Relaxed structures: HfO2

Films of HfO2 with (001) faces were cut to different thicknesses. Each has the bulk's composition, and bare surfaces. The in-plane lattice was held at the bulk's, and all atoms relaxed.

The (001) surface of HfO2 (P21/c), 5.3 Å film, relaxed in PBE:
12
Lattice="5.1613 0 0 0 5.2117 0 0 0 18.03" pbc="T T F"
O 0.494 1.723 6.768
O 3.075 4.329 6.768
Hf 1.75 0.449 7.611
Hf 4.33 3.055 7.611
O 3.236 1.556 8.398
O 0.656 4.161 8.398
O 1.141 1.05 9.632
O 3.722 3.656 9.632
Hf 2.628 2.157 10.419
Hf 0.047 4.762 10.419
O 3.883 0.883 11.262
O 1.303 3.489 11.262

The (001) surface of HfO2 (P21/c), 10.6 Å film, relaxed in PBE:
24
Lattice="5.1613 0 0 0 5.2117 0 0 0 23.3066" pbc="T T F"
O 0.335 1.759 6.637
O 2.915 4.364 6.637
Hf 1.582 0.491 7.493
Hf 4.163 3.096 7.493
O 3.08 1.586 8.311
O 0.499 4.192 8.311
O 0.87 1.201 9.434
O 3.45 3.807 9.434
Hf 2.346 2.282 10.282
Hf 4.927 4.888 10.281
O 3.795 1.172 11.147
O 1.214 3.778 11.146
O 1.481 1.434 12.16
O 4.062 4.04 12.16
Hf 2.93 0.324 13.025
Hf 0.349 2.93 13.025
O 4.406 1.405 13.872
O 1.825 4.011 13.872
O 2.196 1.019 14.995
O 4.776 3.625 14.995
Hf 3.694 2.115 15.814
Hf 1.113 4.721 15.813
O 4.942 0.847 16.67
O 2.361 3.453 16.67
